Relaxed structures: Ba4SrZn5

Films of Ba4SrZn5 were cut with (110) or (101) faces. Each has the bulk's composition, and bare surfaces. Indices refer to the conventional cell of the ordered crystal (P4/mmm). On the cubic axes of the simpler crystal in which Sr and Ba aren't told apart, (110) is of the type {110} and (101) is of the type {510}. The in-plane lattice was held at the bulk's, and all atoms relaxed.

Ba4SrZn5 (P4/mmm), relaxed in LDA (SIESTA):
{"group": "P4/mmm", "cell": {"a": 3.878, "c": 19.351}, "sites": [["Ba", "2g", 0, 0, 0.1951], ["Ba", "2g", 0, 0, 0.3986], ["Sr", "1a", 0, 0, 0], ["Zn", "1d", 0.5, 0.5, 0.5], ["Zn", "2h", 0.5, 0.5, 0.0922], ["Zn", "2h", 0.5, 0.5, 0.2972]]}

The (110) surface of Ba4SrZn5 (P4/mmm), 11.2 Å film, relaxed in LDA (SIESTA):
40
Lattice="19.3538 0 0 0 5.4835 0 0 0 21.3755" pbc="T T F"
Ba 3.781 2.742 6.507
Ba 7.712 2.742 6.499
Ba 11.642 2.742 6.499
Ba 15.572 2.742 6.507
Sr 0 2.742 6.724
Zn 1.731 0 6.846
Zn 5.766 0 6.81
Zn 9.677 0 6.848
Zn 13.588 0 6.81
Zn 17.623 0 6.846
Zn 9.677 2.742 9.139
Zn 1.877 2.742 9.236
Zn 5.765 2.742 9.155
Zn 13.589 2.742 9.155
Zn 17.477 2.742 9.236
Sr 0 0 9.44
Ba 3.808 0 9.385
Ba 7.723 0 9.411
Ba 11.631 0 9.411
Ba 15.546 0 9.385
Sr 0 2.742 11.935
Ba 3.808 2.742 11.99
Ba 7.723 2.742 11.964
Ba 11.631 2.742 11.964
Ba 15.546 2.742 11.99
Zn 1.877 0 12.139
Zn 17.477 0 12.139
Zn 5.765 0 12.22
Zn 9.677 0 12.236
Zn 13.589 0 12.22
Zn 1.731 2.742 14.529
Zn 9.677 2.742 14.527
Zn 17.623 2.742 14.529
Zn 5.766 2.742 14.566
Zn 13.588 2.742 14.566
Sr 0 0 14.652
Ba 3.781 0 14.869
Ba 7.712 0 14.876
Ba 11.642 0 14.876
Ba 15.572 0 14.869

The (101) surface of Ba4SrZn5 (P4/mmm), 11.6 Å film, relaxed in r2SCAN (our DFT code):
30
Lattice="20.7364 0 0 0 4.0239 0 0 0 23.9002" pbc="T T F"
Ba 11.729 0 6.492
Zn 2.02 2.012 6.762
Zn 4.655 2.012 7.076
Ba 16.003 0 7.245
Sr 20.104 0 8.023
Zn 9.805 2.012 8.309
Zn 13.476 2.012 8.562
Ba 3.062 0 9.152
Ba 7.149 0 9.162
Zn 17.808 2.012 9.45
Zn 0.573 2.012 10.443
Ba 11.255 0 10.5
Ba 15.275 0 10.983
Zn 4.906 2.012 11.105
Sr 19.157 0 11.95
Zn 8.789 2.012 11.95
Zn 12.673 2.012 12.795
Ba 2.303 0 12.917
Ba 6.323 0 13.401
Zn 17.005 2.012 13.457
Zn 20.507 2.012 14.45
Ba 10.429 0 14.738
Ba 14.517 0 14.748
Zn 4.103 2.012 15.339
Zn 7.774 2.012 15.591
Sr 18.211 0 15.877
Ba 1.575 0 16.655
Zn 12.924 2.012 16.825
Zn 15.559 2.012 17.139
Ba 5.85 0 17.408

The (101) surface of Ba4SrZn5 (P4/mmm), 11.6 Å film, relaxed in PBEsol (our DFT code):
30
Lattice="20.2355 0 0 0 3.9482 0 0 0 23.9002" pbc="T T F"
Ba 11.45 0 6.552
Zn 2.02 1.974 6.857
Zn 4.663 1.974 7.243
Ba 15.631 0 7.322
Sr 19.635 0 8.063
Zn 9.564 1.974 8.349
Zn 13.149 1.974 8.627
Ba 3 0 9.218
Ba 6.993 0 9.251
Zn 17.375 1.974 9.517
Ba 10.976 0 10.501
Zn 0.572 1.974 10.465
Ba 14.893 0 10.99
Zn 4.803 1.974 11.146
Sr 18.695 0 11.95
Zn 8.577 1.974 11.95
Zn 12.351 1.974 12.754
Ba 2.261 0 12.911
Ba 6.178 0 13.399
Zn 16.582 1.974 13.435
Zn 20.014 1.974 14.384
Ba 10.161 0 14.649
Ba 14.153 0 14.683
Zn 4.005 1.974 15.274
Zn 7.59 1.974 15.551
Sr 17.755 0 15.837
Ba 1.523 0 16.578
Zn 12.491 1.974 16.657
Zn 15.134 1.974 17.043
Ba 5.704 0 17.349

The (101) surface of Ba4SrZn5 (P4/mmm), 11.6 Å film, relaxed in LDA (SIESTA):
30
Lattice="19.7384 0 0 0 3.8774 0 0 0 23.9002" pbc="T T F"
Ba 11.312 0 6.712
Zn 1.942 1.939 6.894
Zn 4.607 1.939 7.345
Ba 15.294 0 7.481
Sr 19.142 0 8.094
Zn 9.328 1.939 8.368
Zn 12.917 1.939 8.815
Ba 2.905 0 9.224
Ba 6.814 0 9.358
Zn 16.981 1.939 9.61
Zn 0.505 1.939 10.436
Ba 10.687 0 10.533
Ba 14.567 0 11.079
Zn 4.603 1.939 11.193
Sr 18.235 0 11.95
Zn 8.366 1.939 11.95
Zn 12.13 1.939 12.708
Ba 2.166 0 12.821
Ba 6.046 0 13.367
Zn 16.227 1.939 13.464
Zn 19.49 1.939 14.29
Ba 9.919 0 14.542
Ba 13.828 0 14.676
Zn 3.816 1.939 15.085
Zn 7.404 1.939 15.532
Sr 17.329 0 15.806
Ba 1.439 0 16.419
Zn 12.126 1.939 16.556
Zn 14.79 1.939 17.006
Ba 5.421 0 17.188
